Sr2Hg4TlIn (R-3m)

The starting structure is that of SrHg2Tl (Fm-3m), with half of the Tl replaced by In in one ordered arrangement.

Method
The geometry is from PBEsol (VASP, 450 eV cutoff) under symmetry constraints. Values from the machine-learned potential MACE-MPA-0 follow a separate relaxation.

Computing times, on virtual CPUs of a shared server
Method | k-points | One run
PBEsol (VASP) | 9×9×9 | 3 min on 4 CPUs
r2SCAN (VASP) | 9×9×9 | 4.9 min on 8 CPUs
MACE-MPA-0 | n/a | under 1 s on 1 CPU
One run is the wall time to compute the 8-atom cell from scratch, at fixed geometry with those k-points, plus any analysis of its bands, orbitals and charges, which differs between methods.

The density of states is a broadened average over interpolated bands, and can be 20% or more from the value at the Fermi level itself.

Structure
Trigonal, R-3m (No. 166, hexagonal axes), with a = 5.283 Å, c = 25.953 Å
Sr 6c (0, 0, 0.2497)
In 3a (0, 0, 0)
Hg 6c (0, 0, 0.3736), 6c (0, 0, 0.1235)
Tl 3b (0, 0, 1/2)

Properties
Property | Method and value
Formation energy (eV/atom) | PBEsol gives −0.451, MACE-MPA-0 gives −0.399
Volume per atom (Å³) | PBEsol gives 26.13, MACE-MPA-0 gives 28.54
Bulk modulus (GPa) | MACE-MPA-0 gives 29
Density of states at E_F (states/eV per atom) | PBEsol gives 0.48
Highest phonon at Γ (cm⁻¹) | MACE-MPA-0 gives 101

It has no band gap in PBEsol.

Stability
At 0 K, local-orbital PBE in the program CP2K finds no imaginary vibration at the zone centre.